Relaxed structures: SiO2

Films of SiO2 with (110) faces were cut to different thicknesses. Each has the bulk's composition, and bare surfaces. The in-plane lattice was held at the bulk's, and all atoms relaxed.

The (110) surface of SiO2 (P42/mnm), 6.0 Å film, relaxed in PBE (VASP):
12
Lattice="2.6935 0 0 0 5.9871 0 0 0 18.3067" pbc="T T F"
O 0 0 6.383
Si 1.347 0 7.369
O 1.347 1.883 7.55
O 1.347 4.104 7.55
Si 0 2.994 7.9
O 0 0 8.727
O 0 2.994 9.579
Si 0 0 10.407
O 1.347 1.11 10.756
O 1.347 4.877 10.756
Si 1.347 2.994 10.937
O 0 2.994 11.924

The (110) surface of SiO2 (P42/mnm), 9.0 Å film, relaxed in PBE (VASP):
18
Lattice="2.6935 0 0 0 5.9871 0 0 0 21.3003" pbc="T T F"
O 0 0 6.49
Si 1.347 0 7.499
O 1.347 1.894 7.528
O 1.347 4.094 7.528
Si 0 2.994 7.784
O 0 0 8.825
O 0 2.994 9.497
Si 0 0 10.65
O 1.347 1.191 10.65
Si 1.347 2.994 10.65
O 1.347 4.796 10.65
O 0 2.994 11.803
O 0 0 12.475
Si 0 2.994 13.517
Si 1.347 0 13.801
O 1.347 1.894 13.773
O 1.347 4.094 13.773
O 0 0 14.811

The (110) surface of SiO2 (P42/mnm), 12.0 Å film, relaxed in PBE (VASP):
24
Lattice="2.6935 0 0 0 5.9871 0 0 0 24.2938" pbc="T T F"
O 0 0 6.428
Si 1.347 0 7.431
O 1.347 1.891 7.528
O 1.347 4.096 7.528
Si 0 2.994 7.818
O 0 0 8.761
O 0 2.994 9.524
Si 0 0 10.522
O 1.347 1.166 10.626
O 1.347 4.821 10.626
Si 1.347 2.994 10.731
O 0 2.994 11.841
O 0 0 12.453
Si 1.347 0 13.563
O 1.347 1.828 13.668
O 1.347 4.159 13.668
Si 0 2.994 13.772
O 0 0 14.77
O 0 2.994 15.533
Si 0 0 16.476
O 1.347 1.103 16.766
O 1.347 4.885 16.766
Si 1.347 2.994 16.863
O 0 2.994 17.866

The (110) surface of SiO2 (P42/mnm), 15.0 Å film, relaxed in PBE (VASP):
30
Lattice="2.6935 0 0 0 5.9871 0 0 0 27.2874" pbc="T T F"
O 0 0 6.452
Si 1.347 0 7.457
O 1.347 1.892 7.526
O 1.347 4.095 7.526
Si 0 2.994 7.802
O 0 0 8.787
O 0 2.994 9.51
Si 0 0 10.571
O 1.347 1.172 10.639
O 1.347 4.815 10.639
Si 1.347 2.994 10.698
O 0 2.994 11.815
O 0 0 12.478
Si 1.347 0 13.644
O 1.347 1.844 13.644
Si 0 2.994 13.644
O 1.347 4.143 13.644
O 0 0 14.809
O 0 2.994 15.472
O 1.347 1.172 16.649
Si 1.347 2.994 16.59
O 1.347 4.815 16.649
Si 0 0 16.716
O 0 2.994 17.777
O 0 0 18.5
Si 0 2.994 19.485
Si 1.347 0 19.83
O 1.347 1.892 19.761
O 1.347 4.095 19.761
O 0 0 20.835
